Computed properties of Ta2Mo3 (I4/mmm)

This crystal was derived from W2Mo3 (I4/mmm) by replacing W by Ta.

Method
The DFT code relaxed the cell in r2SCAN, with the DFT code's soft PAW datasets, plane waves to 500 eV, Gaussian smearing of 0.1 eV. A copy was also relaxed with the hybrid HSE06.

Computing times, on virtual CPUs of a shared AMD EPYC server
Method | k-points | One run
r2SCAN | 12×12×12 | 63 s on 1 CPU
r2SCAN+D3(BJ)+SOC | 12×12×12 | 85 s on 2 CPUs
HSE06 | 10×10×10 | 57 s on 8 CPUs
PBEsol+DMFT (w2dynamics) | 12×12×12 | not given
One run is the wall time to compute the 5-atom cell from scratch, at fixed geometry with those k-points, plus any analysis of its bands, orbitals and charges, which differs between methods. DMFT's k-points and times are for primitive cells, which can have fewer atoms, and one run covers its bands and all the iterations of its loop.

The plasma energy is the unscreened one, from the bands' slopes on the Fermi surface, which was sampled on a fine grid of its own, and not on the k-mesh. It is not the plasmon's energy, which is shifted by transitions between bands. Among metals that have been measured, Drude fits to optical data mostly come within 10% of such values for simple and noble metals. They are up to about 40% lower for transition metals and their compounds, and lower still for strongly correlated ones. The mean over directions is a root mean square. Spin-orbit coupling can matter with Ta: in tests on metals with 5d elements, it lowered the plasma energy by 5% typically and 17% at most. The resistivity is only the part that phonons cause in a perfect, ordered crystal, by the Boltzmann equation with harmonic phonons and no thermal expansion. In tests, half of 74 compounds measured 1.1 to 2 times r2SCAN's value, or 1.2 to 2.1 times PBEsol's, in part from their defects. A quarter measured more, carbides often several times as much, and a few about a third less than was computed. Spin-orbit coupling is left out, and can matter with Ta: in tests with Ta, W, Re, Ir and Pt, leaving it out put the resistivity 4 to 36% low. The mean over directions is the inverse of the mean conductivity, and is near a polycrystal's value. HSE06 tends to make a metal's bands too wide and its moments too large, so a GGA is often nearer to measurement.

Structure
Tetragonal, I4/mmm (No. 139), with a = 3.197 Å, c = 16.080 Å
Mo 2a (0, 0, 0), 4e (0, 0, 0.2034)
Ta 4e (0, 0, 0.4008)

Properties
Method | Formation energy (eV/atom) | Volume per atom (Å³) | Resistivity from phonons at 300 K (mean over directions), in μΩ cm | Drude plasma energy (mean over directions), in eV
r2SCAN | −0.197 | 16.44 | 5.66 | 7.14
HSE06 | −0.219 | 16.29 | n/a | n/a

It has no band gap in r2SCAN, and the states at the Fermi level are mainly Mo d and Ta d. It has none in HSE06 either. Dynamical mean-field theory (PBEsol+DMFT in w2dynamics; U = 3.2 eV and J = 0.53 eV on Mo d) describes the paramagnet at 600 K. Such results depend on U and J. The paramagnet is a Fermi liquid. It has a mass enhancement of 1.1 and no large unscreened d moment.

Stability
At 0 K, r2SCAN finds no imaginary vibration in a supercell of 320 atoms.